Cs5AuAs2 (R-3m)

Cs5AuAs2 was built from K5AuBi2 (R-3m) by replacing Bi by As, then replacing K by Cs.

How was it computed?
PBEsol: plane-wave DFT (VASP), gave the structure
G0W0@HSE06: many-body GW (VASP), at the PBEsol geometry
MACE-MPA-0: machine-learned potential, relaxed for itself

Computing times, on virtual CPUs of a shared AMD EPYC server
Method | k-points | One run
PBEsol (VASP) | 5×5×5 | not given
r2SCAN (GPAW) | 5×5×5 | 15 min on 8 CPUs
MN15-L (VASP) | 5×5×5 | not given
B1WC (VASP) | 3×3×3 | not given
HSE06 (VASP) | 3×3×3 | not given
G0W0@HSE06 (VASP) | 3×3×3 | not given
evGW0@PBEsol (VASP) | 3×3×3 | not given
MACE-MPA-0 | n/a | under 1 s on 1 CPU
One run is the wall time to compute the 8-atom cell from scratch, at fixed geometry with those k-points, plus any analysis of its bands, orbitals and charges, which differs between methods. Semilocal runs correct the energies, forces and stresses of HSE06 (VASP) for a coarse k-mesh, and a single run's time leaves them out.

The G0W0@HSE06 k-mesh misses a band edge, which was reached by a step of 0.30 eV along the PBEsol bands.

Where are the atoms?
data_Cs5AuAs2
_symmetry_space_group_name_H-M 'R-3m'
_symmetry_Int_Tables_number 166
_cell_length_a 6.148
_cell_length_b 6.148
_cell_length_c 28.157
_cell_angle_alpha 90
_cell_angle_beta 90
_cell_angle_gamma 120
loop_
_atom_site_label
_atom_site_fract_x
_atom_site_fract_y
_atom_site_fract_z
Cs1 0 0 0
Cs2 0 0 0.1358
Cs3 0 0 0.2837
Au1 0 0 0.5
As1 0 0 0.4116

What does the calculation predict?
Property | Method and value
Band gap (eV) | PBEsol gives 0.76, G0W0@HSE06 gives 1.72
Formation energy (eV/atom) | PBEsol gives −0.412, MACE-MPA-0 gives −0.381
Volume per atom (Å³) | PBEsol gives 38.40, MACE-MPA-0 gives 41.07
Bulk modulus (GPa) | PBEsol gives 17, MACE-MPA-0 gives 16

In PBEsol the gap is indirect; the valence edge is mainly As p and Au d; the conduction edge is mainly Cs d and Au p. The self-consistent evGW0@PBEsol in the program VASP gives a band gap of 1.58 eV. r2SCAN in the program GPAW disagrees on the formation energy, giving −0.545 eV/atom.

What is known of its stability?
At 0 K, PBEsol finds no imaginary vibration at the zone centre, though MACE-MPA-0 finds a vibration that is very soft or unstable.